Orthorhombic Co2SbPO6 from first principles

This crystal was built from Mg2BiPO6 (Cmcm) by replacing Bi by Sb, then replacing Mg by Co.

How was it computed?
VASP relaxed the cell in r2SCAN, with PBE PAW potentials (O, P, Co, Sb), a 520 eV cutoff, Gaussian smearing of 0.1 eV. That geometry also served for the hybrid HSE06 (VASP). A copy was also relaxed with PBEsol (VASP) and the machine-learned potential PET-OMat-S.

Computing times, on virtual CPUs of a shared Intel Xeon server
Method | k-points | One run
r2SCAN (VASP) | 5×5×6 | 9.1 min on 16 CPUs
PBEsol (VASP) | 5×5×6 | 3.9 min on 12 CPUs
HSE06 (VASP) | 2×2×3 | 16 min on 16 CPUs
PET-OMat-S | n/a | under 1 s on 1 CPU
One run is the wall time to compute the 20-atom cell from scratch, at fixed geometry with those k-points, plus any analysis of its bands, orbitals and charges, which differs between methods. Semilocal runs correct the energies, forces and stresses of HSE06 (VASP) for a coarse k-mesh, and a single run's time leaves them out.

Spin-orbit coupling is left out of the properties listed below, though the crystal holds Sb. The formation energy's elemental references include orthorhombic P. The HSE06 k-mesh is coarse, which can put its gap about 0.05 eV off. Bulk Co2SbPO6 was computed with parallel spins. At its relaxed geometry under PBEsol, one antiparallel start ends about 30 meV per magnetic atom lower, so the moment, gap and stability given are not the ground state's.

What does the calculation predict?
Property | r2SCAN | HSE06 | PBEsol | PET-OMat-S
Band gap (eV) | 1.54 | 4.16 | 0.06 | n/a
Formation energy (eV/atom) | −1.741 | n/a | −1.413 | n/a
Spin moment per atom (μB) | 0.60 | 0.60 | 0.60 | n/a
Volume per atom (Å³) | 12.16 | n/a | 11.97 | 12.69
Bulk modulus (GPa) | n/a | n/a | n/a | 89

In r2SCAN the valence edge is mainly Co d; the conduction edge is mainly Co d.

What is known of its stability?
At 0 K, PET-OMat-S finds it unstable, with imaginary vibration at the zone centre (down to 33i cm⁻¹).

Where are the atoms?
Orthorhombic, Cmcm (No. 63), with a = 7.863 Å, b = 11.881 Å, c = 5.206 Å
O 8e (0.161, 0, 0), 8f (0, 0.3770, 0.006), 8g (0.162, 0.2319, 1/4)
Co 8g (0.306, 0.0977, 1/4)
P 4c (0, 0.3007, 1/4)
Sb 4c (0, 0.0897, 3/4)